Relaxed structures: Si3Ge2Sn

Films of Si3Ge2Sn with (100) faces were cut to different thicknesses. Hydrogen caps every broken bond. Indices refer to the conventional cell of the ordered crystal (I-4m2). The in-plane lattice was held at the bulk's, and all atoms relaxed.

Si3Ge2Sn (I-4m2), relaxed in HSE06:
{"group": "I-4m2", "cell": {"a": 4.019, "c": 17.165}, "sites": [["Ge", "4f", 0, 0.5, 0.095], ["Si", "2d", 0, 0.5, 0.75], ["Si", "4e", 0, 0, 0.1737], ["Sn", "2b", 0, 0, 0.5]]}

The (100) surface of Si3Ge2Sn (I-4m2), 4.0 Å film, hydrogen-capped, relaxed in HSE06:
24
Lattice="4.0209 0 0 0 17.1644 0 0 0 17.7229" pbc="T T F"
H 2.01 0.988 6.332
H 0 14.746 6.486
H 0 9.237 6.631
H 2.01 12.326 6.607
H 0 3.459 6.805
H 2.01 6.514 6.85
Sn 2.01 0.025 7.753
Si 2.01 11.486 7.841
Ge 0 15.596 7.767
Ge 0 10.16 7.865
Si 0 4.328 8.021
Si 2.01 5.608 8.038
Si 2.01 12.91 9.702
Si 0 14.191 9.685
Ge 2.01 1.578 9.858
Si 0 2.904 9.882
Ge 2.01 7.014 9.956
Sn 0 8.607 9.97
H 2.01 12.042 10.918
H 0 15.096 10.873
H 2.01 0.655 11.092
H 0 3.744 11.116
H 2.01 6.164 11.237
H 0 9.57 11.391

The (100) surface of Si3Ge2Sn (I-4m2), 4.0 Å film, hydrogen-capped, relaxed in PBEsol:
24
Lattice="4.0135 0 0 0 17.1195 0 0 0 17.7229" pbc="T T F"
H 2.007 0.997 6.339
H 0 14.701 6.486
H 0 9.205 6.622
H 2.007 12.314 6.598
H 0 3.423 6.8
H 2.007 6.51 6.842
Sn 2.007 0.027 7.766
Si 2.007 11.459 7.839
Ge 0 15.553 7.776
Ge 0 10.137 7.86
Si 0 4.311 8.019
Si 2.007 5.59 8.035
Si 2.007 12.871 9.704
Si 0 14.15 9.688
Ge 2.007 1.577 9.863
Si 0 2.899 9.884
Ge 2.007 6.993 9.947
Sn 0 8.587 9.957
H 2.007 11.983 10.923
H 0 15.07 10.88
H 2.007 0.645 11.101
H 0 3.754 11.124
H 2.007 6.141 11.237
H 0 9.557 11.384

The (100) surface of Si3Ge2Sn (I-4m2), 4.0 Å film, hydrogen-capped, relaxed in r2SCAN:
24
Lattice="4.0189 0 0 0 17.1704 0 0 0 17.7229" pbc="T T F"
H 2.009 0.984 6.336
H 0 14.755 6.496
H 0 9.247 6.633
H 2.009 12.333 6.606
H 0 3.452 6.808
H 2.009 6.517 6.85
Sn 2.009 0.024 7.762
Si 2.009 11.491 7.839
Ge 0 15.6 7.776
Ge 0 10.169 7.863
Si 0 4.327 8.02
Si 2.009 5.609 8.036
Si 2.009 12.912 9.703
Si 0 14.194 9.687
Ge 2.009 1.583 9.86
Si 0 2.906 9.883
Ge 2.009 7.015 9.947
Sn 0 8.609 9.961
H 2.009 12.037 10.914
H 0 15.102 10.873
H 2.009 0.662 11.09
H 0 3.748 11.117
H 2.009 6.17 11.227
H 0 9.569 11.387

The (100) surface of Si3Ge2Sn (I-4m2), 6.0 Å film, hydrogen-capped, relaxed in HSE06:
30
Lattice="4.0209 0 0 0 17.1644 0 0 0 19.7296" pbc="T T F"
H 2.01 0.854 6.322
H 0 9.41 6.498
H 2.01 6.481 6.718
H 0 14.655 6.666
H 0 3.393 6.756
H 2.01 12.488 6.753
Ge 0 10.222 7.808
Sn 2.01 17.149 7.804
Si 0 4.308 7.939
Si 2.01 5.592 7.919
Si 2.01 11.548 7.914
Ge 0 15.553 7.917
Ge 2.01 1.609 9.865
Si 0 2.963 9.865
Ge 2.01 6.974 9.865
Sn 0 8.594 9.865
Si 2.01 12.862 9.865
Si 0 14.173 9.865
Si 0 4.308 11.791
Si 2.01 5.592 11.811
Si 2.01 11.548 11.815
Ge 0 15.553 11.813
Ge 0 10.222 11.922
Sn 2.01 17.149 11.926
H 0 3.393 12.974
H 2.01 6.481 13.011
H 2.01 12.488 12.976
H 0 14.655 13.063
H 0 9.41 13.231
H 2.01 0.854 13.408

The (100) surface of Si3Ge2Sn (I-4m2), 6.0 Å film, hydrogen-capped, relaxed in PBEsol:
30
Lattice="4.0135 0 0 0 17.1195 0 0 0 19.7296" pbc="T T F"
H 2.007 0.858 6.321
H 0 9.378 6.497
H 2.007 6.479 6.715
H 0 14.602 6.667
H 0 3.364 6.752
H 2.007 12.476 6.75
Ge 0 10.198 7.812
Sn 2.007 17.104 7.811
Si 0 4.295 7.94
Si 2.007 5.577 7.922
Si 2.007 11.52 7.917
Ge 0 15.509 7.923
Ge 2.007 1.607 9.865
Si 0 2.956 9.865
Ge 2.007 6.953 9.865
Sn 0 8.575 9.865
Si 2.007 12.828 9.865
Si 0 14.134 9.865
Si 0 4.295 11.79
Si 2.007 5.577 11.808
Si 2.007 11.52 11.813
Ge 0 15.509 11.806
Ge 0 10.198 11.918
Sn 2.007 17.104 11.918
H 0 3.364 12.977
H 2.007 6.479 13.015
H 2.007 12.476 12.979
H 0 14.602 13.062
H 0 9.378 13.233
H 2.007 0.858 13.409

The (100) surface of Si3Ge2Sn (I-4m2), 6.0 Å film, hydrogen-capped, relaxed in r2SCAN:
30
Lattice="4.0189 0 0 0 17.1704 0 0 0 19.7296" pbc="T T F"
H 2.009 0.848 6.321
H 0 9.417 6.504
H 2.009 6.49 6.723
H 0 14.665 6.674
H 0 3.392 6.758
H 2.009 12.489 6.754
Ge 0 10.226 7.811
Sn 2.009 17.154 7.809
Si 0 4.31 7.938
Si 2.009 5.596 7.92
Si 2.009 11.549 7.916
Ge 0 15.558 7.924
Ge 2.009 1.615 9.865
Si 0 2.965 9.865
Ge 2.009 6.972 9.865
Sn 0 8.594 9.865
Si 2.009 12.865 9.865
Si 0 14.177 9.865
Si 0 4.31 11.791
Si 2.009 5.596 11.809
Si 2.009 11.549 11.814
Ge 0 15.558 11.805
Ge 0 10.226 11.919
Sn 2.009 17.154 11.921
H 0 3.392 12.972
H 2.009 6.49 13.006
H 2.009 12.489 12.975
H 0 14.665 13.055
H 0 9.417 13.226
H 2.009 0.848 13.409

The (100) surface of Si3Ge2Sn (I-4m2), 8.0 Å film, hydrogen-capped, relaxed in HSE06:
36
Lattice="4.0209 0 0 0 17.1644 0 0 0 21.7363" pbc="T T F"
H 2.01 0.775 6.262
H 0 9.505 6.452
H 2.01 6.47 6.719
H 0 14.594 6.708
H 0 3.381 6.77
H 2.01 12.56 6.813
Ge 0 10.27 7.789
Sn 2.01 17.115 7.77
Si 0 4.302 7.948
Si 2.01 5.582 7.921
Si 2.01 11.591 7.95
Ge 0 15.523 7.937
Ge 2.01 1.591 9.815
Sn 0 8.603 9.813
Si 0 2.945 9.867
Ge 2.01 6.979 9.858
Si 2.01 12.87 9.929
Si 0 14.185 9.918
Si 0 4.287 11.807
Si 2.01 5.603 11.818
Sn 2.01 0.021 11.923
Ge 0 10.174 11.921
Si 2.01 11.527 11.869
Ge 0 15.562 11.878
Si 0 3.008 13.787
Ge 2.01 6.941 13.8
Si 2.01 12.884 13.788
Si 0 14.164 13.816
Ge 2.01 1.688 13.947
Sn 0 8.533 13.966
H 0 3.978 14.924
H 2.01 6.012 15.028
H 2.01 11.963 14.967
H 0 15.052 15.018
H 2.01 0.923 15.285
H 0 9.357 15.474

The (100) surface of Si3Ge2Sn (I-4m2), 8.0 Å film, hydrogen-capped, relaxed in PBEsol:
36
Lattice="4.0135 0 0 0 17.1195 0 0 0 21.7363" pbc="T T F"
H 2.007 0.775 6.264
H 0 9.484 6.447
H 2.007 6.464 6.713
H 0 14.535 6.716
H 0 3.347 6.767
H 2.007 12.557 6.816
Ge 0 10.253 7.793
Sn 2.007 17.067 7.782
Si 2.007 5.563 7.922
Ge 0 15.476 7.948
Si 0 4.285 7.95
Si 2.007 11.57 7.956
Ge 2.007 1.587 9.82
Sn 0 8.584 9.81
Si 0 2.935 9.868
Ge 2.007 6.96 9.854
Si 2.007 12.837 9.936
Si 0 14.147 9.927
Si 0 4.278 11.8
Si 2.007 5.587 11.809
Sn 2.007 0.024 11.926
Ge 0 10.147 11.916
Si 2.007 11.495 11.868
Ge 0 15.52 11.882
Si 0 3.01 13.78
Ge 2.007 6.916 13.788
Si 2.007 12.845 13.786
Si 0 14.123 13.814
Ge 2.007 1.693 13.943
Sn 0 8.507 13.955
H 0 3.997 14.921
H 2.007 5.976 15.02
H 2.007 11.907 14.969
H 0 15.023 15.024
H 2.007 0.924 15.289
H 0 9.335 15.472

The (100) surface of Si3Ge2Sn (I-4m2), 8.0 Å film, hydrogen-capped, relaxed in r2SCAN:
36
Lattice="4.0189 0 0 0 17.1704 0 0 0 21.7363" pbc="T T F"
H 2.009 0.768 6.261
H 0 9.519 6.455
H 2.009 6.475 6.723
H 0 14.601 6.719
H 0 3.378 6.772
H 2.009 12.565 6.814
Ge 0 10.278 7.791
Sn 2.009 17.119 7.775
Si 0 4.301 7.949
Si 2.009 5.584 7.923
Ge 0 15.527 7.945
Si 2.009 11.596 7.951
Ge 2.009 1.593 9.817
Sn 0 8.605 9.811
Si 0 2.944 9.868
Ge 2.009 6.979 9.857
Si 2.009 12.874 9.93
Si 0 14.191 9.921
Si 0 4.289 11.806
Si 2.009 5.605 11.815
Sn 2.009 0.019 11.925
Ge 0 10.178 11.919
Si 2.009 11.529 11.868
Ge 0 15.564 11.879
Si 0 3.011 13.785
Ge 2.009 6.942 13.791
Si 2.009 12.886 13.787
Si 0 14.169 13.814
Ge 2.009 1.693 13.945
Sn 0 8.534 13.961
H 0 3.98 14.923
H 2.009 6.016 15.017
H 2.009 11.964 14.965
H 0 15.06 15.013
H 2.009 0.933 15.282
H 0 9.353 15.475
